Relaxed structures: LiH2OBr

The amount of Te in LiH2OBr was varied, by putting it in place of one Br atom in cells of 40 and 20 atoms. In each cell the atoms and the lattice relaxed.

LiH2OBr (Cmcm), relaxed in PBEsol (VASP):
{"group": "Cmcm", "cell": {"a": 8.02, "b": 7.84, "c": 7.778}, "sites": [["Br", "8g", 0.2438, 0.0317, 0.25], ["H", "16h", 0.0969, 0.3095, 0.5667], ["Li", "4a", 0, 0, 0], ["Li", "4c", 0, 0.3044, 0.25], ["O", "8f", 0, 0.259, 0.5045]]}

LiH2OBr (Cmcm), relaxed in WC (GPAW):
{"group": "Cmcm", "cell": {"a": 8.022, "b": 7.909, "c": 7.849}, "sites": [["Br", "8g", 0.2425, 0.0323, 0.25], ["H", "16h", 0.0965, 0.3104, 0.5677], ["Li", "4a", 0, 0, 0], ["Li", "4c", 0, 0.3065, 0.25], ["O", "8f", 0, 0.2608, 0.5058]]}

LiH2OBr (Cmcm), relaxed in r2SCAN (VASP):
{"group": "Cmcm", "cell": {"a": 8.046, "b": 7.933, "c": 7.876}, "sites": [["Br", "8g", 0.2428, 0.0263, 0.25], ["H", "16h", 0.0954, 0.307, 0.5628], ["Li", "4a", 0, 0, 0], ["Li", "4c", 0, 0.3054, 0.25], ["O", "8f", 0, 0.2585, 0.5026]]}

LiH2OBr (Cmcm), relaxed in revPBE+D3(BJ) (CP2K):
{"group": "Cmcm", "cell": {"a": 7.944, "b": 7.832, "c": 7.767}, "sites": [["Br", "8g", 0.2424, 0.0249, 0.25], ["H", "16h", 0.0968, 0.3103, 0.5677], ["Li", "4a", 0, 0, 0], ["Li", "4c", 0, 0.3091, 0.25], ["O", "8f", 0, 0.2603, 0.5058]]}

Te substituting for Br in LiH2OBr (Cmcm), 25% Te, spin-polarized, relaxed in PBEsol (VASP):
20
Lattice="4.3088 -3.9856 0 4.3198 3.999 0 0 0 7.4075" pbc="T T T"
Li 8.36 0.017 0.011
H 3.612 1.536 0.507
H 5.164 1.74 0.493
Li 4.514 -1.566 1.852
Te 2.152 0.133 1.852
Br 6.475 0.253 1.852
H 3.612 1.536 3.197
H 5.164 1.74 3.211
Li 8.36 0.017 3.693
O 4.343 2.006 3.705
O 4.292 -1.995 3.808
H 3.53 -1.485 4.195
H 5.09 -1.653 4.298
Br 6.434 -0.26 5.556
Br 2.18 -0.139 5.556
Li 4.379 1.393 5.556
H 5.09 -1.653 6.813
H 3.53 -1.485 6.917
O 4.292 -1.995 7.303
O 4.343 2.006 7.407

Te substituting for Br in LiH2OBr (Cmcm), 25% Te, spin-polarized, relaxed in WC (GPAW):
20
Lattice="4.2956 -4.0188 0 4.3201 4.0468 0 0 0 7.4662" pbc="T T T"
Li 8.37 0.032 0.006
O 4.34 2.017 0.013
H 3.607 1.559 0.521
H 5.154 1.735 0.505
Li 4.513 -1.554 1.867
Te 2.14 0.14 1.867
Br 6.474 0.277 1.867
H 3.607 1.559 3.212
H 5.154 1.735 3.228
Li 8.37 0.032 3.727
O 4.34 2.017 3.72
O 4.283 -1.99 3.849
H 3.52 -1.486 4.235
H 5.074 -1.645 4.342
Br 6.437 -0.257 5.6
Br 2.152 -0.137 5.6
Li 4.362 1.396 5.6
H 5.074 -1.645 6.857
H 3.52 -1.486 6.964
O 4.283 -1.99 7.35

Te substituting for Br in LiH2OBr (Cmcm), 25% Te, spin-polarized, relaxed in r2SCAN (VASP) (doubtful):
20
Lattice="4.2621 -4.1132 0 4.3101 4.1671 0 0 0 7.5981" pbc="T T T"
Li 8.196 0.06 0.011
H 5.153 1.917 0.434
H 3.633 1.724 0.543
Li 4.507 -1.631 1.9
Te 2.187 0.17 1.9
Br 6.414 0.247 1.9
H 3.633 1.724 3.256
H 5.153 1.917 3.365
Li 8.196 0.06 3.788
O 4.32 2.158 3.819
O 4.259 -2.107 3.894
H 3.537 -1.588 4.307
H 5.061 -1.813 4.37
Br 2.209 -0.166 5.699
Br 6.37 -0.2 5.699
Li 4.286 1.473 5.699
H 5.061 -1.813 7.027
H 3.537 -1.588 7.09
O 4.259 -2.107 7.503
O 4.32 2.158 7.578

Te substituting for Br in LiH2OBr (Cmcm), 25% Te, spin-polarized, relaxed in revPBE+D3(BJ) (CP2K):
20
Lattice="4.2485 -3.9679 0 4.2623 3.9844 0 0 0 7.4286" pbc="T T T"
Li 8.265 0.019 0.004
O 4.291 1.968 0
H 3.567 1.519 0.521
H 5.104 1.695 0.486
Li 4.446 -1.526 1.857
Te 2.102 0.123 1.857
Br 6.407 0.197 1.857
H 3.567 1.519 3.193
H 5.104 1.695 3.228
Li 8.265 0.019 3.711
O 4.291 1.968 3.714
O 4.228 -1.956 3.825
H 3.471 -1.461 4.219
H 5.015 -1.614 4.311
Br 6.379 -0.201 5.571
Br 2.102 -0.108 5.571
Li 4.298 1.356 5.571
H 5.015 -1.614 6.832
H 3.471 -1.461 6.924
O 4.228 -1.956 7.318
